Relaxed structures: SiO2

One point defect at a time was put into SiO2: O vacancy; Si vacancy; Li interstitial. The perfect cell has 27 atoms. Its lattice was held, and the atoms relaxed.

SiO2 (P3121), relaxed in PBE+D4 (CP2K):
{"group": "P3_121", "cell": {"a": 4.877, "c": 5.398}, "sites": [["O", "6c", 0.1291, 0.7208, 0.4424], ["Si", "3a", 0, 0.4629, "2/3"]]}

A neutral O vacancy in SiO2 (P3121), 27-atom cell, relaxed in PBE+D4 (CP2K):
26
Lattice="5.3976 2.4386 -4.2238 5.3976 2.4386 4.2238 5.3976 -4.8773 0" pbc="T T T"
O 9.729 -0.83 -3.543
O 6.058 1.211 -3.079
O 8.441 2.154 -2.459
Si 8.892 -1.384 -2.272
Si 7.218 1.2 -1.931
O 7.81 -0.297 -1.745
O 4.753 -1.304 -1.084
O 9.825 -1.753 -1
O 6.646 -3.122 -0.593
O 6.509 1.592 -0.507
O 12.117 1.696 -0.545
Si 5.426 -2.254 0.048
Si 10.904 2.655 -0.012
Si 5.183 2.302 0.178
O 9.708 1.725 0.579
O 11.18 -1.464 1.236
O 6.01 -1.284 1.21
O 13.524 -0.284 1.442
O 8.401 -0.242 1.646
Si 3.782 1.183 1.83
Si 9.035 1.209 1.957
Si 12.485 -1.291 2.185
Si 7.277 -1.248 2.234
O 7.969 -2.704 2.341
O 7.851 2.189 2.482
O 4.927 1.127 3.005

A neutral Li interstitial in SiO2 (P3121), 27-atom cell, relaxed in PBE+D4 (CP2K):
28
Lattice="5.3976 2.4386 -4.2238 5.3976 2.4386 4.2238 5.3976 -4.8773 0" pbc="T T T"
O 9.638 -0.856 -3.761
O 5.861 1.04 -3.011
O 8.361 -2.895 -2.657
O 8.339 2.002 -2.622
Si 8.991 -1.428 -2.395
Si 7.152 1.068 -2.025
O 7.846 -0.408 -1.727
O 13.184 -0.437 -1.724
O 10.11 -1.389 -1.159
O 4.774 -1.209 -1.067
O 6.665 -3.066 -0.59
O 6.656 1.612 -0.562
O 11.998 1.564 -0.435
Li 8.926 -0.199 -0.079
Si 10.798 -2.38 -0.019
Si 5.412 -2.234 0.031
Si 10.734 2.506 0.017
O 4.18 1.561 0.505
O 9.519 1.532 0.6
O 11.281 -1.364 1.17
O 5.95 -1.334 1.275
O 8.377 -0.369 1.796
Si 3.57 1.033 1.918
Si 8.934 1.165 2.116
Si 12.524 -1.309 2.233
Si 7.179 -1.381 2.351
O 7.672 2.068 2.571
O 4.766 0.971 3.027
